Relaxed structures from a DFT study of C on O's site in HfO2 (P21/c)

They can include metastable forms and reference structures, such as a clean host or a free molecule. Learned potentials proposed many of the starting structures, and made any amorphous part.

A periodic cell (CHf24O47, atomic moments summing to 1.2 μB), relaxed in r2SCAN:
72
Lattice="5.9776 -5.1817 -5.2301 5.9776 5.1817 -5.2301 3.3847 0 10.4407" pbc="T T T"
O 8.473 0.85 -7.034
Hf 10.207 -0.212 -6.765
Hf 7.294 -2.793 -6.313
Hf 7.312 2.367 -6.325
O 9.029 -1.729 -6.044
O 10.792 1.268 -5.343
O 6.226 -1.258 -5.117
O 11.343 -1.243 -5.135
O 6.232 3.926 -5.122
O 8.04 -3.454 -4.395
O 8.024 1.741 -4.416
Hf 9.768 -2.376 -4.15
Hf 9.758 2.795 -4.144
Hf 6.869 0.217 -3.708
Hf 11.989 0.216 -3.727
O 8.593 -0.858 -3.444
O 5.289 -3.831 -2.744
O 10.403 1.313 -2.732
O 5.296 1.353 -2.736
O 10.904 -1.352 -2.52
O 5.761 -1.296 -2.521
O 5.807 3.855 -2.51
O 7.596 0.846 -1.802
O 12.717 0.823 -1.811
O 2.477 0.87 -1.797
C 7.603 -4.348 -1.603
Hf 14.454 -0.217 -1.556
Hf 4.195 -0.183 -1.534
Hf 9.325 -0.23 -1.543
Hf 6.318 -2.718 -1.078
Hf 6.453 2.384 -1.101
O 3.058 -1.738 -0.835
O 8.135 -1.737 -0.834
O 8.219 3.399 -0.847
O 9.985 1.234 -0.123
O 4.87 1.285 -0.13
O 10.468 -1.271 0.091
O 5.31 -1.196 0.122
O 12.296 1.714 0.796
O 7.171 1.754 0.811
O 7.109 -3.379 0.86
Hf 8.879 -2.383 1.06
Hf 8.912 2.799 1.071
Hf 0.904 0.19 1.51
Hf 6.021 0.23 1.511
Hf 11.118 0.2 1.509
O 2.634 -0.867 1.784
O 12.851 -0.866 1.779
O 7.757 -0.829 1.768
O 7.749 4.338 1.758
O 9.536 -3.844 2.48
O 4.45 1.319 2.49
O 9.554 1.332 2.483
O 4.989 -1.392 2.685
O 10.041 -1.343 2.709
O 10.044 3.842 2.71
O 6.739 0.843 3.428
Hf 3.47 -0.285 3.694
Hf 8.469 -0.218 3.682
Hf 5.591 -2.844 4.127
Hf 5.578 2.373 4.131
O 7.315 -1.755 4.38
O 7.313 3.437 4.384
O 9.122 -3.933 5.09
O 4.021 1.233 5.108
O 9.116 1.25 5.09
O 4.536 -1.284 5.341
O 6.314 1.735 6.032
Hf 8.026 -2.37 6.291
Hf 8.036 2.805 6.29
Hf 5.137 0.219 6.741
O 6.858 -0.852 7.002

A periodic cell (CHf24O47, charge +2), relaxed in r2SCAN:
72
Lattice="5.9776 -5.1817 -5.2301 5.9776 5.1817 -5.2301 3.3847 0 10.4407" pbc="T T T"
O 8.547 0.9 -7.055
Hf 10.252 -0.206 -6.745
Hf 7.322 -2.8 -6.337
Hf 7.343 2.354 -6.303
O 9.023 -1.715 -6.037
O 10.748 1.3 -5.301
O 6.225 3.918 -5.162
O 6.227 -1.262 -5.119
O 11.285 -1.304 -5.117
O 8.035 -3.487 -4.388
O 8.029 1.744 -4.408
Hf 9.714 -2.345 -4.138
Hf 9.763 2.806 -4.127
Hf 6.862 0.226 -3.705
Hf 11.977 0.189 -3.747
O 8.569 -0.845 -3.416
O 5.473 -3.882 -2.741
O 5.27 1.316 -2.73
O 10.421 1.337 -2.724
O 5.772 -1.355 -2.506
O 10.891 -1.312 -2.518
O 5.811 3.817 -2.546
O 12.752 0.882 -1.882
O 2.507 0.873 -1.836
O 7.638 0.981 -1.825
Hf 14.452 -0.208 -1.594
Hf 4.205 -0.256 -1.548
Hf 9.318 -0.2 -1.534
C 7.284 -4.967 -1.056
Hf 6.298 2.33 -1.116
Hf 6.404 -2.838 -1.04
O 8.178 -1.778 -0.868
O 7.761 4.206 -0.808
O 3.021 -1.679 -0.749
O 4.87 1.221 -0.134
O 9.972 1.282 -0.116
O 5.395 -1.29 0.091
O 10.492 -1.235 0.09
O 7.245 1.781 0.683
O 7.245 -3.501 0.78
O 12.335 1.688 0.754
Hf 8.953 -2.366 1.049
Hf 8.972 2.747 1.188
Hf 0.872 0.14 1.39
Hf 6.09 0.232 1.459
Hf 11.175 0.201 1.516
O 7.769 -0.859 1.753
O 12.87 -0.878 1.808
O 7.718 4.249 1.801
O 2.602 -0.834 1.896
O 9.572 -3.852 2.441
O 9.589 1.325 2.506
O 4.472 1.35 2.455
O 5.003 -1.332 2.682
O 10.054 -1.336 2.712
O 10.067 3.833 2.705
O 6.787 0.91 3.338
Hf 3.584 -0.127 3.626
Hf 8.477 -0.228 3.688
Hf 5.605 -2.845 4.115
Hf 5.623 2.426 4.104
O 7.279 -1.693 4.416
O 7.305 3.492 4.416
O 9.126 -3.932 5.054
O 9.128 1.247 5.091
O 4.069 1.281 5.069
O 4.354 -1.285 5.268
O 6.344 1.703 5.99
Hf 8.066 -2.376 6.284
Hf 8.03 2.793 6.28
Hf 5.164 0.218 6.733
O 6.834 -0.923 7.021

A periodic cell (CHf24O47, charge +4), relaxed in r2SCAN:
72
Lattice="5.9776 -5.1817 -5.2301 5.9776 5.1817 -5.2301 3.3847 0 10.4407" pbc="T T T"
O 8.438 0.828 -7.028
Hf 10.106 -0.279 -6.741
Hf 7.296 2.363 -6.324
O 8.998 -1.842 -5.95
O 10.706 1.253 -5.289
O 11.383 -1.225 -5.168
O 6.285 -1.279 -5.12
O 6.167 3.895 -5.129
O 7.94 1.833 -4.335
Hf 9.943 -2.276 -4.128
Hf 9.659 2.838 -4.099
Hf 6.891 0.188 -3.715
Hf 12.037 0.237 -3.727
O 8.021 -3.273 -3.553
O 8.746 -0.675 -3.57
O 5.309 1.324 -2.712
O 10.445 1.366 -2.711
O 5.366 -3.92 -2.62
O 5.751 -1.343 -2.505
O 10.992 -1.3 -2.548
O 5.786 3.838 -2.516
C 8.122 -3.384 -2.246
O 12.804 0.946 -1.902
Hf 9.427 -0.095 -1.651
O 7.59 0.718 -1.727
O 2.441 0.866 -1.729
Hf 14.441 -0.233 -1.553
O 8.265 -2.286 -1.54
Hf 4.167 -0.156 -1.533
Hf 6.465 2.339 -1.1
Hf 6.068 -2.746 -0.999
O 8.155 3.509 -0.859
O 3.048 -1.741 -0.788
O 4.856 1.283 -0.087
O 10.042 1.279 -0.148
O 10.257 -1.28 0.001
O 5.313 -1.242 0.118
O 7.194 -3.483 0.564
O 7.186 1.749 0.785
O 12.385 1.657 0.773
Hf 8.918 -2.471 1.084
Hf 8.91 2.801 1.069
Hf 0.76 0.031 1.508
Hf 6.042 0.234 1.515
Hf 11.109 0.215 1.476
O 7.712 -0.933 1.684
O 12.792 -0.937 1.836
O 2.573 -0.742 1.847
O 7.757 4.335 1.782
O 9.557 1.32 2.446
O 9.529 -3.833 2.482
O 4.483 1.368 2.521
O 4.922 -1.321 2.725
O 10.027 -1.346 2.653
O 10.029 3.84 2.728
O 6.773 0.866 3.384
Hf 3.481 -0.27 3.729
Hf 8.474 -0.189 3.655
Hf 10.626 -2.723 4.022
Hf 5.639 -2.792 4.145
Hf 5.587 2.367 4.132
O 7.353 -1.712 4.429
O 7.248 3.495 4.427
O 3.991 1.213 5.118
O 9.104 1.227 5.082
O 9.314 -3.921 5.161
O 4.529 -1.277 5.338
O 6.276 1.711 6.023
Hf 8.057 -2.353 6.301
Hf 7.997 2.74 6.295
Hf 5.139 0.176 6.76
O 6.852 -0.87 7.035

A periodic cell (CHf24O47, charge -1, atomic moments summing to 0.6 μB), relaxed in r2SCAN:
72
Lattice="5.9776 -5.1817 -5.2301 5.9776 5.1817 -5.2301 3.3847 0 10.4407" pbc="T T T"
O 8.462 0.848 -7.033
Hf 10.227 -0.19 -6.784
Hf 7.312 -2.789 -6.324
Hf 7.314 2.384 -6.32
O 9.042 -1.713 -6.056
O 10.813 1.268 -5.343
O 6.237 -1.247 -5.131
O 11.355 -1.238 -5.138
O 6.222 3.917 -5.136
O 8.062 -3.427 -4.424
O 8.038 1.744 -4.416
Hf 9.788 -2.356 -4.163
Hf 9.788 2.807 -4.153
Hf 6.877 0.217 -3.714
Hf 12.015 0.242 -3.735
O 8.605 -0.852 -3.447
O 5.188 -3.828 -2.77
O 5.309 1.345 -2.745
O 10.406 1.318 -2.734
O 5.786 -1.314 -2.534
O 10.916 -1.338 -2.525
O 5.797 3.841 -2.518
O 7.599 0.837 -1.799
O 12.716 0.823 -1.795
O 2.496 0.873 -1.807
C 7.542 -4.41 -1.653
Hf 4.22 -0.198 -1.544
Hf 9.339 -0.223 -1.545
Hf 14.467 -0.208 -1.543
Hf 6.383 -2.777 -1.086
Hf 6.457 2.386 -1.107
O 8.227 3.376 -0.865
O 3.066 -1.74 -0.849
O 8.166 -1.75 -0.839
O 9.98 1.246 -0.13
O 4.873 1.289 -0.138
O 10.479 -1.252 0.087
O 5.316 -1.183 0.104
O 12.28 1.739 0.788
O 7.166 1.768 0.813
O 7.073 -3.29 0.95
Hf 8.879 -2.373 1.065
Hf 8.915 2.809 1.063
Hf 0.954 0.246 1.549
Hf 6.013 0.228 1.511
Hf 11.127 0.217 1.504
O 2.667 -0.86 1.745
O 7.766 4.359 1.75
O 12.844 -0.864 1.767
O 7.779 -0.784 1.751
O 9.55 -3.839 2.476
O 4.449 1.338 2.486
O 9.557 1.35 2.479
O 5.004 -1.377 2.677
O 10.042 -1.338 2.7
O 10.053 3.854 2.707
O 6.745 0.857 3.424
Hf 3.398 -0.234 3.693
Hf 8.475 -0.207 3.674
Hf 5.585 -2.82 4.11
Hf 5.582 2.381 4.131
O 7.316 -1.74 4.364
O 7.31 3.449 4.377
O 9.126 -3.905 5.076
O 4.041 1.258 5.116
O 9.12 1.251 5.088
O 4.526 -1.268 5.339
O 6.333 1.736 6.024
Hf 8.034 -2.373 6.284
Hf 8.054 2.82 6.284
Hf 5.149 0.226 6.731
O 6.87 -0.847 6.994

A periodic cell (CHf24O47, charge +1, atomic moments summing to 0.7 μB), relaxed in r2SCAN:
72
Lattice="5.9776 -5.1817 -5.2301 5.9776 5.1817 -5.2301 3.3847 0 10.4407" pbc="T T T"
O 8.517 0.869 -7.037
Hf 10.262 -0.202 -6.76
Hf 7.32 -2.804 -6.318
Hf 7.344 2.358 -6.295
O 9.029 -1.725 -6.042
O 10.766 1.282 -5.311
O 6.23 -1.257 -5.118
O 11.294 -1.283 -5.12
O 6.237 3.922 -5.133
O 8.026 -3.462 -4.364
O 8.034 1.744 -4.399
Hf 9.731 -2.342 -4.143
Hf 9.791 2.798 -4.142
Hf 6.865 0.218 -3.702
Hf 12.008 0.204 -3.744
O 8.584 -0.84 -3.417
O 5.375 -3.86 -2.753
O 5.279 1.297 -2.733
O 10.426 1.331 -2.721
O 5.751 3.767 -2.567
O 5.792 -1.363 -2.508
O 10.905 -1.318 -2.519
O 12.73 0.834 -1.822
O 2.504 0.858 -1.814
O 7.636 0.954 -1.804
Hf 14.464 -0.205 -1.558
Hf 4.228 -0.258 -1.546
Hf 9.329 -0.206 -1.533
C 7.295 -4.978 -1.289
Hf 6.33 2.356 -1.122
Hf 6.44 -2.885 -1.038
O 8.203 -1.814 -0.876
O 7.751 4.122 -0.905
O 3.055 -1.724 -0.795
O 4.877 1.237 -0.13
O 9.958 1.286 -0.117
O 5.398 -1.271 0.084
O 10.489 -1.232 0.09
O 7.232 1.808 0.71
O 12.302 1.722 0.777
O 7.152 -3.367 0.9
Hf 8.923 -2.371 1.066
Hf 8.965 2.772 1.174
Hf 0.903 0.145 1.482
Hf 6.078 0.236 1.463
Hf 11.162 0.206 1.52
O 7.796 -0.793 1.731
O 12.852 -0.87 1.779
O 2.661 -0.836 1.806
O 7.754 4.303 1.788
O 9.565 -3.852 2.46
O 9.577 1.345 2.509
O 4.462 1.353 2.467
O 5.008 -1.339 2.681
O 10.045 -1.341 2.718
O 10.072 3.837 2.713
O 6.764 0.891 3.363
Hf 3.548 -0.137 3.63
Hf 8.474 -0.22 3.687
Hf 5.604 -2.842 4.114
Hf 5.608 2.419 4.116
O 7.297 -1.717 4.386
O 7.323 3.457 4.394
O 9.124 -3.926 5.075
O 9.125 1.244 5.097
O 4.048 1.275 5.086
O 4.372 -1.281 5.272
O 6.324 1.715 6.006
Hf 8.067 -2.383 6.292
Hf 8.031 2.789 6.279
Hf 5.161 0.218 6.744
O 6.851 -0.897 7.005

A periodic cell (CHf24O47, charge +3, atomic moments summing to 0.7 μB), relaxed in r2SCAN:
72
Lattice="5.9776 -5.1817 -5.2301 5.9776 5.1817 -5.2301 3.3847 0 10.4407" pbc="T T T"
O 8.427 0.823 -7.017
Hf 10.102 -0.279 -6.725
Hf 7.299 2.37 -6.321
O 8.98 -1.842 -5.938
O 10.725 1.246 -5.308
O 11.358 -1.241 -5.152
O 6.275 -1.267 -5.135
O 6.179 3.919 -5.118
O 7.962 1.824 -4.349
Hf 9.889 -2.319 -4.09
Hf 9.69 2.837 -4.119
Hf 6.889 0.198 -3.715
Hf 12.014 0.225 -3.73
O 8.024 -3.294 -3.497
O 8.719 -0.698 -3.54
O 5.297 -3.904 -2.661
O 5.312 1.343 -2.718
O 10.428 1.347 -2.715
O 5.752 -1.331 -2.523
O 10.971 -1.318 -2.54
O 5.791 3.87 -2.503
C 8.071 -3.452 -2.113
O 12.785 0.925 -1.885
O 7.585 0.74 -1.733
O 2.444 0.87 -1.738
Hf 14.443 -0.226 -1.559
Hf 9.403 -0.134 -1.632
Hf 4.179 -0.162 -1.533
O 8.284 -2.27 -1.387
Hf 6.133 -2.774 -1.068
Hf 6.457 2.361 -1.095
O 8.151 3.528 -0.853
O 3.049 -1.732 -0.796
O 10.024 1.277 -0.152
O 4.853 1.281 -0.1
O 10.306 -1.266 0.02
O 5.333 -1.24 0.098
O 7.171 -3.497 0.616
O 12.367 1.667 0.77
O 7.192 1.753 0.776
Hf 8.9 -2.475 1.031
Hf 8.914 2.812 1.061
Hf 0.772 0.089 1.524
Hf 6.052 0.227 1.492
Hf 11.105 0.213 1.472
O 7.735 -0.92 1.667
O 12.79 -0.937 1.842
O 2.573 -0.755 1.837
O 7.747 4.325 1.789
O 9.559 1.327 2.444
O 9.521 -3.832 2.456
O 4.544 1.352 2.498
O 10.03 -1.346 2.644
O 4.925 -1.329 2.708
O 10.031 3.845 2.723
O 6.796 0.861 3.382
Hf 8.483 -0.195 3.649
Hf 3.468 -0.237 3.7
Hf 10.621 -2.722 4.006
Hf 5.621 -2.799 4.135
Hf 5.603 2.359 4.121
O 7.347 -1.721 4.408
O 7.265 3.492 4.422
O 9.309 -3.909 5.142
O 4.029 1.213 5.113
O 9.112 1.237 5.079
O 4.53 -1.273 5.333
O 6.301 1.709 6.019
Hf 8.049 -2.353 6.291
Hf 8.008 2.763 6.294
Hf 5.145 0.185 6.751
O 6.854 -0.868 7.027

A periodic cell (CHf24O47, charge +2), relaxed in r2SCAN:
72
Lattice="5.9776 -5.1817 -5.2301 5.9776 5.1817 -5.2301 3.3847 0 10.4407" pbc="T T T"
O 8.412 0.812 -7.006
Hf 10.096 -0.284 -6.71
Hf 7.293 2.37 -6.312
O 8.966 -1.847 -5.93
O 10.728 1.226 -5.315
O 6.261 -1.267 -5.139
O 11.336 -1.262 -5.132
O 6.182 3.927 -5.104
O 7.971 1.805 -4.358
Hf 9.844 -2.359 -4.059
Hf 9.706 2.834 -4.125
Hf 6.88 0.199 -3.711
Hf 11.988 0.21 -3.724
O 8.018 -3.333 -3.501
O 8.691 -0.727 -3.513
O 5.237 -3.893 -2.689
O 5.308 1.346 -2.717
O 10.405 1.333 -2.711
O 5.747 -1.329 -2.535
O 10.944 -1.335 -2.519
O 5.778 3.876 -2.482
C 8.077 -3.588 -2.035
O 12.757 0.902 -1.861
O 7.57 0.744 -1.733
O 2.438 0.865 -1.735
Hf 9.372 -0.167 -1.609
Hf 14.435 -0.227 -1.552
Hf 4.184 -0.173 -1.526
O 8.258 -2.284 -1.291
Hf 6.179 -2.806 -1.124
Hf 6.451 2.371 -1.082
O 3.045 -1.736 -0.803
O 8.143 3.521 -0.838
O 4.846 1.274 -0.106
O 10.003 1.265 -0.147
O 10.327 -1.265 0.034
O 5.331 -1.237 0.094
O 7.143 -3.512 0.661
O 7.194 1.743 0.779
O 12.338 1.676 0.779
Hf 8.875 -2.492 1.001
Hf 8.908 2.816 1.059
Hf 6.053 0.209 1.479
Hf 11.099 0.205 1.477
Hf 0.775 0.131 1.559
O 7.753 -0.915 1.665
O 12.786 -0.935 1.841
O 2.564 -0.787 1.831
O 7.73 4.314 1.801
O 9.509 -3.841 2.451
O 4.586 1.341 2.485
O 9.554 1.326 2.452
O 10.031 -1.356 2.645
O 4.935 -1.338 2.694
O 10.025 3.843 2.729
O 6.803 0.848 3.395
Hf 8.483 -0.204 3.648
Hf 3.431 -0.208 3.682
Hf 10.613 -2.726 4.006
Hf 5.594 -2.801 4.131
Hf 5.607 2.347 4.125
O 7.336 -1.734 4.395
O 7.271 3.478 4.424
O 9.289 -3.913 5.133
O 4.055 1.212 5.126
O 9.108 1.236 5.085
O 4.531 -1.279 5.347
O 6.315 1.703 6.03
Hf 8.032 -2.359 6.286
Hf 8.013 2.774 6.304
Hf 5.143 0.184 6.751
O 6.853 -0.866 7.023

A periodic cell (CHf24O47, charge +2), relaxed in r2SCAN:
72
Lattice="5.9776 -5.1817 -5.2301 5.9776 5.1817 -5.2301 3.3847 0 10.4407" pbc="T T T"
O 8.522 0.871 -7.034
Hf 10.242 -0.175 -6.681
C 12.96 -0.146 -6.609
Hf 7.318 -2.781 -6.339
Hf 7.328 2.35 -6.296
O 9.029 -1.708 -6.029
O 10.733 1.298 -5.285
O 6.223 -1.251 -5.115
O 11.271 -1.327 -5.06
O 6.181 3.897 -5.097
O 8.03 -3.435 -4.393
O 8.016 1.752 -4.402
Hf 9.711 -2.335 -4.114
Hf 9.764 2.787 -4.126
Hf 6.853 0.238 -3.685
Hf 12.003 0.189 -3.747
O 8.567 -0.818 -3.422
O 5.437 -3.813 -2.74
O 10.416 1.326 -2.708
O 5.311 1.495 -2.717
O 5.765 -1.289 -2.495
O 10.872 -1.329 -2.503
O 6.119 4.14 -2.254
O 2.491 0.878 -1.835
O 7.623 0.927 -1.783
O 12.732 0.85 -1.848
Hf 14.436 -0.209 -1.564
Hf 4.184 -0.244 -1.533
Hf 9.323 -0.213 -1.522
Hf 6.393 -2.86 -1.038
Hf 6.366 2.321 -1.032
O 8.192 -1.855 -0.911
O 3.031 -1.709 -0.793
O 7.834 3.995 -0.812
O 4.879 1.199 -0.112
O 9.973 1.258 -0.1
O 5.388 -1.315 0.094
O 10.485 -1.261 0.103
O 7.236 1.742 0.745
O 7.177 -3.449 0.81
O 12.333 1.684 0.78
Hf 8.912 -2.397 1.051
Hf 8.954 2.763 1.178
Hf 0.915 0.2 1.387
Hf 6.052 0.197 1.484
Hf 11.19 0.183 1.53
O 7.762 -0.857 1.743
O 12.998 -0.883 1.842
O 2.66 -0.809 1.771
O 7.729 4.271 1.808
O 9.547 -3.861 2.446
O 4.422 1.331 2.472
O 9.599 1.324 2.498
O 4.968 -1.341 2.711
O 10.056 -1.339 2.707
O 10.053 3.832 2.726
O 6.752 0.879 3.355
Hf 3.494 -0.194 3.61
Hf 8.463 -0.238 3.675
Hf 5.596 -2.857 4.134
Hf 5.544 2.382 4.079
O 7.283 -1.717 4.401
O 7.261 3.452 4.361
O 9.128 -3.919 5.051
O 3.987 1.234 5.056
O 9.102 1.233 5.085
O 4.377 -1.305 5.283
O 6.272 1.687 5.964
Hf 7.944 2.734 6.178
Hf 8.063 -2.36 6.293
Hf 5.117 0.189 6.734
O 6.84 -0.881 7.007

A periodic cell (CHf48O95, charge -2), relaxed in r2SCAN:
144
Lattice="-4.249 10.3634 -5.2171 -4.249 -10.3634 -5.2171 -6.8419 0 10.4537" pbc="T T T"
Hf -7.536 0.256 -8.789
O -8.724 -1.394 -7.734
O -6.87 -4.345 -7.011
C -6.971 0.767 -6.869
Hf -10.195 -0.18 -6.751
Hf -8.014 -2.804 -6.308
Hf -8.045 2.357 -6.29
O -6.236 -1.856 -6.054
O -6.325 3.52 -5.971
O -4.5 -9.074 -5.346
O -4.473 -3.94 -5.325
O -9.662 1.278 -5.288
O -4.449 1.278 -5.298
O -4.486 6.435 -5.333
O -9.099 -1.254 -5.109
O -7.301 -3.446 -4.388
O -7.298 6.921 -4.41
O -7.386 1.882 -4.248
Hf -5.576 -7.552 -4.134
Hf -10.673 -2.356 -4.14
Hf -5.563 -2.371 -4.139
Hf -5.594 2.822 -4.13
Hf -5.562 8.004 -4.138
Hf -8.468 -4.958 -3.688
Hf -3.352 -4.966 -3.688
Hf -3.348 0.224 -3.691
Hf -8.443 0.251 -3.724
Hf -8.465 5.42 -3.686
Hf -3.348 5.4 -3.695
O -6.723 -0.829 -3.451
O -6.762 -6.042 -3.411
O -11.848 -0.855 -3.413
O -6.731 4.371 -3.402
O -5.086 -9.001 -2.755
O -10.037 -3.838 -2.721
O -4.92 -3.837 -2.725
O -10.035 1.344 -2.703
O -4.925 1.336 -2.716
O -4.917 6.5 -2.728
O -4.442 -6.492 -2.507
O -9.541 -1.328 -2.504
O -4.437 -1.325 -2.48
O -4.441 3.841 -2.494
O -9.551 3.858 -2.463
O -7.728 -4.311 -1.793
O -2.603 -4.29 -1.808
O -7.743 0.839 -1.772
O -12.825 0.871 -1.795
O -2.605 0.874 -1.797
O -7.726 6.064 -1.778
Hf -6 -5.393 -1.517
Hf -11.106 -0.211 -1.52
Hf -6.005 -0.205 -1.524
Hf -6.001 4.978 -1.523
Hf -8.894 -2.8 -1.089
Hf -3.783 -2.795 -1.084
Hf -8.896 2.371 -1.076
Hf -3.789 2.373 -1.087
Hf -8.881 7.577 -1.067
O -7.188 -6.894 -0.801
O -12.268 -1.736 -0.813
O -7.171 -1.726 -0.817
O -2.08 -1.7 -0.807
O -7.178 3.459 -0.808
O -2.075 3.466 -0.817
O -7.169 8.662 -0.799
O -10.452 -3.925 -0.111
O -5.36 -3.887 -0.123
O -10.462 1.257 -0.1
O -5.369 1.264 -0.116
O -10.457 6.446 -0.099
O -5.349 6.446 -0.114
O -9.976 -6.429 0.128
O -9.963 -1.249 0.101
O -4.874 -1.238 0.123
O -9.981 3.931 0.143
O -4.873 3.935 0.117
O -4.937 -6.361 0.159
O -8.167 -8.616 0.827
O -13.259 -3.456 0.83
O -8.154 -3.448 0.814
O -13.245 1.732 0.787
O -8.156 1.729 0.821
O -3.074 1.745 0.804
O -8.149 6.916 0.824
Hf -6.431 -7.54 1.102
Hf -11.525 -2.369 1.1
Hf -6.431 -2.365 1.087
Hf -11.554 2.805 1.11
Hf -6.437 2.81 1.088
Hf -9.325 -4.958 1.542
Hf -9.334 0.209 1.544
Hf -4.205 0.225 1.537
Hf -9.33 5.41 1.544
O -7.614 -6.035 1.825
O -12.664 -0.863 1.77
O -7.593 -0.852 1.802
O -2.51 -0.866 1.801
O -12.72 4.316 1.829
O -7.609 4.321 1.809
O -10.904 -3.86 2.51
O -5.783 -3.833 2.502
O -10.866 1.344 2.511
O -5.787 1.343 2.498
O -10.889 6.534 2.513
O -10.406 -6.516 2.738
O -10.339 -1.371 2.698
O -5.298 -1.33 2.736
O -5.305 3.851 2.733
O -10.401 9.042 2.74
O -10.411 3.857 2.752
O -8.585 -4.297 3.43
O -8.572 0.872 3.431
O -3.486 0.859 3.435
O -8.59 6.05 3.436
Hf -11.977 -5.402 3.711
Hf -6.869 -5.388 3.715
Hf -12.034 -0.189 3.717
Hf -6.863 -0.213 3.704
Hf -11.986 4.964 3.726
Hf -6.869 4.97 3.705
Hf -9.769 -2.789 4.147
Hf -4.637 2.374 4.139
Hf -9.76 -7.998 4.156
Hf -9.762 2.37 4.158
Hf -9.764 7.58 4.164
O -8.038 -6.889 4.427
O -8.033 -1.717 4.427
O -8.034 3.461 4.423
O -6.21 1.26 5.11
O -10.838 -6.433 5.343
O -5.726 -1.247 5.349
O -10.856 9.092 5.339
O -10.82 -1.265 5.382
O -10.822 3.935 5.356
O -9.007 -3.458 6.043
O -8.987 1.717 6.045
Hf -7.301 -2.362 6.322
Hf -7.287 2.813 6.317
Hf -5.071 0.226 6.753
O -8.464 -0.86 7.047
O -8.467 4.311 7.033
O -6.637 1.338 7.721
Hf -7.714 -0.207 8.956

A periodic cell (CHf48O95, atomic moments summing to 1.2 μB), relaxed in r2SCAN:
144
Lattice="-4.249 10.3634 -5.2171 -4.249 -10.3634 -5.2171 -6.8419 0 10.4537" pbc="T T T"
Hf -7.587 0.181 -8.927
O -8.671 -1.328 -7.713
O -6.867 -4.328 -7.018
C -6.866 0.851 -6.819
Hf -10.242 -0.202 -6.736
Hf -8.019 -2.804 -6.303
Hf -8.155 2.476 -6.266
O -6.265 -1.771 -6.045
O -6.351 3.477 -6.015
O -4.487 -9.115 -5.333
O -4.482 -3.937 -5.329
O -4.475 1.239 -5.329
O -9.656 1.281 -5.311
O -4.494 6.437 -5.334
O -9.11 -1.241 -5.106
O -7.297 -3.447 -4.404
O -7.3 6.922 -4.404
O -7.357 1.804 -4.343
Hf -5.584 -7.549 -4.13
Hf -10.685 -2.362 -4.131
Hf -5.574 -2.37 -4.132
Hf -5.598 2.812 -4.136
Hf -5.577 7.99 -4.13
Hf -8.48 -4.955 -3.697
Hf -3.358 -4.962 -3.689
Hf -8.467 0.235 -3.695
Hf -3.353 0.222 -3.69
Hf -8.473 5.423 -3.671
Hf -3.358 5.393 -3.697
O -6.768 -6.041 -3.413
O -11.86 -0.857 -3.408
O -6.74 -0.844 -3.432
O -6.746 4.345 -3.413
O -4.924 -9.008 -2.725
O -10.046 -3.839 -2.722
O -4.929 -3.83 -2.722
O -10.043 1.342 -2.704
O -4.928 1.343 -2.724
O -4.918 6.525 -2.724
O -4.476 -6.47 -2.491
O -9.551 -1.326 -2.496
O -4.439 -1.324 -2.491
O -9.555 3.854 -2.466
O -4.446 3.851 -2.493
O -7.743 -4.298 -1.804
O -2.618 -4.305 -1.8
O -12.845 0.866 -1.777
O -7.737 0.858 -1.783
O -2.613 0.873 -1.803
O -7.727 6.062 -1.785
Hf -6.04 -5.361 -1.515
Hf -11.12 -0.213 -1.514
Hf -6.01 -0.209 -1.522
Hf -6.007 4.974 -1.52
Hf -8.906 -2.792 -1.082
Hf -3.788 -2.794 -1.084
Hf -8.899 2.377 -1.073
Hf -3.791 2.378 -1.087
Hf -8.899 7.567 -1.068
O -7.189 -6.893 -0.796
O -12.288 -1.736 -0.808
O -7.18 -1.721 -0.808
O -2.063 -1.717 -0.805
O -7.18 3.464 -0.804
O -2.068 3.456 -0.808
O -7.177 8.654 -0.801
O -10.463 -3.928 -0.112
O -5.358 -3.895 -0.114
O -10.467 1.258 -0.101
O -5.357 1.263 -0.115
O -10.464 6.438 -0.099
O -5.351 6.448 -0.116
O -9.985 -6.435 0.128
O -9.98 -1.251 0.107
O -4.87 -1.244 0.121
O -9.986 3.924 0.141
O -4.873 3.933 0.116
O -4.93 -6.379 0.162
O -8.175 -8.628 0.826
O -13.269 -3.469 0.816
O -8.159 -3.457 0.813
O -8.151 1.727 0.815
O -3.05 1.729 0.807
O -8.156 6.913 0.822
O -13.271 1.713 0.854
Hf -6.463 -7.548 1.117
Hf -11.541 -2.393 1.08
Hf -6.437 -2.369 1.089
Hf -11.551 2.8 1.113
Hf -6.436 2.812 1.09
Hf -9.333 -4.966 1.535
Hf -9.315 0.216 1.52
Hf -4.216 0.221 1.531
Hf -9.331 5.4 1.537
O -7.624 -6.048 1.831
O -12.695 -0.885 1.795
O -7.597 -0.858 1.803
O -2.489 -0.857 1.806
O -12.732 4.31 1.824
O -7.612 4.315 1.809
O -10.903 -3.866 2.506
O -5.793 -3.838 2.51
O -10.879 1.317 2.507
O -5.785 1.339 2.5
O -10.9 6.514 2.509
O -10.415 -6.524 2.744
O -10.347 -1.388 2.695
O -5.297 -1.329 2.734
O -10.422 3.839 2.743
O -5.304 3.852 2.73
O -10.415 9.026 2.742
O -8.587 -4.328 3.432
O -8.589 0.859 3.429
O -3.474 0.875 3.423
O -8.591 6.042 3.428
Hf -11.984 -5.403 3.71
Hf -6.868 -5.403 3.72
Hf -11.865 -0.289 3.706
Hf -6.868 -0.216 3.705
Hf -11.996 4.96 3.714
Hf -6.87 4.963 3.701
Hf -4.651 2.378 4.14
Hf -9.762 7.546 4.144
Hf -9.768 -7.99 4.158
Hf -9.742 -2.834 4.151
Hf -9.76 2.371 4.151
O -8.046 -6.913 4.44
O -8.032 -1.733 4.422
O -8.043 3.457 4.422
O -6.22 1.256 5.111
O -5.732 -1.252 5.35
O -10.859 3.921 5.345
O -10.841 9.103 5.35
O -10.849 -6.445 5.358
O -10.807 -1.281 5.359
O -9.01 -3.47 6.043
O -9.016 1.723 6.041
Hf -7.3 -2.374 6.32
Hf -7.301 2.807 6.316
Hf -5.086 0.218 6.758
O -8.474 -0.866 7.036
O -8.48 4.309 7.034
O -6.652 1.335 7.726
Hf -7.734 -0.213 8.925
